HfZrV2Sn2 (Cmcm)

This crystal was modelled from HfNbSn (I4/mmm) by replacing Nb by V, then replacing 50% of the Hf by Zr in an ordered pattern.

How was it computed?
Structure relaxed by r2SCAN in a DFT program. Relaxed separately: the hybrid HSE06, PBEsol and the machine-learned potential SevenNet-0.

Computing times, on virtual CPUs of a shared AMD EPYC server
Method | k-points | One run
r2SCAN | 6×6×6 | 2.2 min on 1 CPU
PBEsol | 6×6×6 | 78 s on 1 CPU
r2SCAN+D3(BJ)-ATM+SOC | 6×6×6 | 1.8 min on 4 CPUs
HSE06 | 6×6×6 | 60 s on 12 CPUs
HSE03 | 6×6×6 | 63 s on 12 CPUs
SevenNet-0 | n/a | under 1 s on 1 CPU
PBEsol+DMFT (w2dynamics) | 6×6×6 | not given
One run is the wall time to compute the 12-atom cell from scratch, at fixed geometry with those k-points, plus any analysis of its bands, orbitals and charges, which differs between methods. DMFT's k-points and times are for primitive cells, which can have fewer atoms, and one run covers its bands and all the iterations of its loop.

HSE06 tends to make a metal's bands too wide and its moments too large, so a GGA is often nearer to measurement. The density of states is a broadened average over interpolated bands, and can be 20% or more from the value at the Fermi level itself. The k-mesh alone can make changes of about 3% in the density of states, so its trend here is hardly resolved.

What does the calculation predict?
Formation energy (eV/atom): r2SCAN gives −0.284, HSE06 gives −0.326, PBEsol gives −0.283, SevenNet-0 gives −0.273
Volume per atom (Å³): r2SCAN gives 19.37, HSE06 gives 19.15, PBEsol gives 18.88, SevenNet-0 gives 20.48
Bulk modulus (GPa): HSE06 gives 138, PBEsol gives 136, SevenNet-0 gives 86
Density of states within 0.4 eV of E_F (states/eV per atom): r2SCAN gives 0.64, HSE06 gives 0.45, PBEsol gives 0.70
Shear modulus (GPa): HSE06 gives 40, PBEsol gives 46, SevenNet-0 gives 21
Debye temperature from elasticity (K): HSE06 gives 268, PBEsol gives 284, SevenNet-0 gives 198

It has no band gap in r2SCAN. It has none in HSE06 or HSE03 either. Dynamical mean-field theory (PBEsol+DMFT in w2dynamics; U = 4.9 eV and J = 0.64 eV on V d) describes the paramagnet at 600 K. Such results depend on U and J. The paramagnet is a Fermi liquid. It has a mass enhancement of 1.3 and no large unscreened d moment.

What is known of its stability?
At 0 K, r2SCAN finds it unstable, with imaginary vibration at the zone centre (down to 45i cm⁻¹).

Where are the atoms?
data_HfZrV2Sn2
_symmetry_space_group_name_H-M 'Cmcm'
_symmetry_Int_Tables_number 63
_cell_length_a 5.558
_cell_length_b 15.045
_cell_length_c 5.558
_cell_angle_alpha 90
_cell_angle_beta 90
_cell_angle_gamma 90
loop_
_atom_site_label
_atom_site_fract_x
_atom_site_fract_y
_atom_site_fract_z
V1 0.25 0.25 0
Sn1 0 0.3795 0.25
Sn2 0 0.1214 0.25
Hf1 0 0.5767 0.25
Zr1 0 0.0749 0.75